Relaxed structures: La2AsSb

The As and Sb atoms of La2AsSb were arranged in different patterns on the sites that they share. All patterns used one cell of 16 atoms with 8 of these sites, and the atoms and the lattice relaxed.

La2AsSb (R-3m), relaxed in PBEsol (VASP):
{"group": "R-3m", "cell": {"a": 4.426, "c": 21.88}, "sites": [["As", "3b", 0, 0, 0.5], ["La", "6c", 0, 0, 0.2449], ["Sb", "3a", 0, 0, 0]]}

La2AsSb (P4/mmm), relaxed in PBEsol (VASP):
{"group": "P4/mmm", "cell": {"a": 4.447, "c": 6.296}, "sites": [["As", "1d", 0.5, 0.5, 0.5], ["La", "1b", 0, 0, 0.5], ["La", "1c", 0.5, 0.5, 0], ["Sb", "1a", 0, 0, 0]]}
